Computed properties of W6GeSi (Pm-3)

W6GeSi was derived from V6GeSi (Pm-3) by replacing V by W.

Method
r2SCAN: meta-GGA DFT (VASP), gave the structure
PBEsol: plane-wave DFT (GPAW), relaxed for itself
PET-OMat-S: machine-learned potential, relaxed for itself

Computing times, on virtual CPUs of a shared Intel Xeon server
Method | k-points | One run
r2SCAN (VASP) | 8×8×8 | not given
r2SCAN (GPAW) | 8×8×8 | 1.7 min on 6 CPUs
PBEsol (GPAW) | 8×8×8 | 2.2 min on 2 CPUs
revTPSS (VASP) | 8×8×8 | not given
PET-OMat-S | n/a | under 1 s on 1 CPU
One run is the wall time to compute the 8-atom cell from scratch, at fixed geometry with those k-points, plus any analysis of its bands, orbitals and charges, which differs between methods.

The density of states is a broadened average over interpolated bands, and can be 20% or more from the value at the Fermi level itself.

Properties
Formation energy (eV/atom): r2SCAN gives 0.071, PBEsol gives 0.004, PET-OMat-S gives 0.061
Volume per atom (Å³): r2SCAN gives 15.11, PBEsol gives 14.93, PET-OMat-S gives 15.36
Bulk modulus (GPa): PET-OMat-S gives 276
Density of states at E_F (states/eV per atom): r2SCAN gives 0.43, PBEsol gives 0.44

It has no band gap in r2SCAN, and the states at the Fermi level are mainly W d.

Stability
At 0 K, PET-OMat-S finds no imaginary vibration in a supercell of 64 atoms. In r2SCAN it is unstable against its elements.

Structure
The crystal is cubic (Pm-3). Its primitive cell in extended XYZ format, in Å:
8
Lattice="4.9448 0 0 0 4.9448 0 0 0 4.9448" pbc="T T T"
Si 0 0 0
W 0 2.472 3.715
W 2.472 1.23 0
W 3.715 0 2.472
W 0 2.472 1.23
W 2.472 3.715 0
W 1.23 0 2.472
Ge 2.472 2.472 2.472